Computed properties of HfVO4 (Pmc21)

This crystal was derived from TiVO4 (Pmc21; itself made from VO2 by substitution) by replacing Ti by Hf.

How was it computed?
Structure relaxed by PBEsol in a DFT program. Also run on that structure: r2SCAN. Relaxed separately: the machine-learned potential PET-OMat-S.

Computing times, on virtual CPUs of a shared Intel Xeon (Granite Rapids) server
Method | k-points | One run
PBEsol | 8×4×5 | 2.6 min on 6 CPUs
r2SCAN | 8×4×5 | 5.1 min on 2 CPUs
HSEsol | 5×2×3 | 4.1 min on 6 CPUs
PET-OMat-S | n/a | under 1 s on 1 CPU
One run is the wall time to compute the 12-atom cell from scratch, at fixed geometry with those k-points, plus any analysis of its bands, orbitals and charges, which differs between methods.

PBEsol often misses the gap of magnetic compounds like this one. The density of states is a broadened average over interpolated bands, and can be 20% or more from the value at the Fermi level itself. Bulk HfVO4 was computed with parallel spins. At its relaxed geometry under PBEsol, the lower of two antiparallel starts ends within 15 meV per magnetic atom, so the true order is left open.

Where are the atoms?
data_HfVO4
_symmetry_space_group_name_H-M 'Pmc21'
_symmetry_Int_Tables_number 26
_cell_length_a 3.844
_cell_length_b 9.164
_cell_length_c 5.912
_cell_angle_alpha 90
_cell_angle_beta 90
_cell_angle_gamma 90
loop_
_atom_site_label
_atom_site_fract_x
_atom_site_fract_y
_atom_site_fract_z
O1 0 0.3538 0.4942
O2 0.5 0.4947 0.2268
O3 0 0.0442 0.8182
O4 0.5 0.1872 0.4639
Hf1 0 0.125 0.5192
V1 0.5 0.3966 0.4777

What is known of its stability?
At 0 K, PET-OMat-S finds no imaginary vibration in a supercell of 48 atoms.

What does the calculation predict?
Property | Method and value
Formation energy (eV/atom) | PBEsol gives −2.830
Spin moment per atom (μB) | PBEsol gives 0.17, r2SCAN gives 0.17
Volume per atom (Å³) | PBEsol gives 17.35, PET-OMat-S gives 18.62
Bulk modulus (GPa) | PET-OMat-S gives 77
Density of states within 0.4 eV of E_F (states/eV per atom) | PBEsol gives 0.23, r2SCAN gives 0.13

It has no band gap in PBEsol, and the states at the Fermi level are mainly V d.